Relaxed structures: OsGaAl

In OsGaAl, every Al atom was replaced by In or Tl. Each began in the structure of OsGaAl, and the atoms and the lattice relaxed within its symmetry.

OsGaAl (I4mm), relaxed in r2SCAN (VASP):
{"group": "I4mm", "cell": {"a": 3.18, "c": 8.224}, "sites": [["Al", "2a", 0, 0, 0.3391], ["Ga", "2a", 0, 0, 0.6669], ["Os", "2a", 0, 0, 0.0003]]}

OsGaAl (I4mm), relaxed in PBEsol (VASP):
{"group": "I4mm", "cell": {"a": 3.175, "c": 8.221}, "sites": [["Al", "2a", 0, 0, 0.3387], ["Ga", "2a", 0, 0, 0.6669], ["Os", "2a", 0, 0, 0.0007]]}

OsGaAl (I4mm), relaxed in r2SCAN+rVV10 (VASP):
{"group": "I4mm", "cell": {"a": 3.175, "c": 8.212}, "sites": [["Al", "2a", 0, 0, 0.339], ["Ga", "2a", 0, 0, 0.6669], ["Os", "2a", 0, 0, 0.0004]]}

OsGaIn (I4mm), relaxed in PBEsol (VASP):
{"group": "I4mm", "cell": {"a": 3.272, "c": 9.069}, "sites": [["Ga", "2a", 0, 0, 0.6494], ["In", "2a", 0, 0, 0.3367], ["Os", "2a", 0, 0, 0.0202]]}

OsGaIn (I4mm), relaxed in r2SCAN+rVV10 (VASP):
{"group": "I4mm", "cell": {"a": 3.279, "c": 9.063}, "sites": [["Ga", "2a", 0, 0, 0.6495], ["In", "2a", 0, 0, 0.3366], ["Os", "2a", 0, 0, 0.0203]]}

OsGaTl (I4mm), relaxed in PBEsol (VASP):
{"group": "I4mm", "cell": {"a": 3.286, "c": 9.648}, "sites": [["Ga", "2a", 0, 0, 0.6373], ["Os", "2a", 0, 0, 0.0318], ["Tl", "2a", 0, 0, 0.3372]]}

OsGaTl (I4mm), relaxed in r2SCAN+rVV10 (VASP):
{"group": "I4mm", "cell": {"a": 3.295, "c": 9.692}, "sites": [["Ga", "2a", 0, 0, 0.6357], ["Os", "2a", 0, 0, 0.0334], ["Tl", "2a", 0, 0, 0.3373]]}

OsGaIn (I4mm), held on the lattice of OsGaAl, relaxed in r2SCAN (VASP):
{"group": "I4mm", "cell": {"a": 3.18, "c": 8.225}, "sites": [["Ga", "2a", 0, 0, 0.6605], ["In", "2a", 0, 0, 0.334], ["Os", "2a", 0, 0, 0.0118]]}

OsGaIn (I4mm), held on the lattice of OsGaAl, relaxed in PBEsol (VASP):
{"group": "I4mm", "cell": {"a": 3.175, "c": 8.221}, "sites": [["Ga", "2a", 0, 0, 0.6608], ["In", "2a", 0, 0, 0.3339], ["Os", "2a", 0, 0, 0.0116]]}

OsGaIn (I4mm), held on the lattice of OsGaAl, relaxed in r2SCAN+rVV10 (VASP):
{"group": "I4mm", "cell": {"a": 3.175, "c": 8.212}, "sites": [["Ga", "2a", 0, 0, 0.6609], ["In", "2a", 0, 0, 0.3338], ["Os", "2a", 0, 0, 0.0116]]}
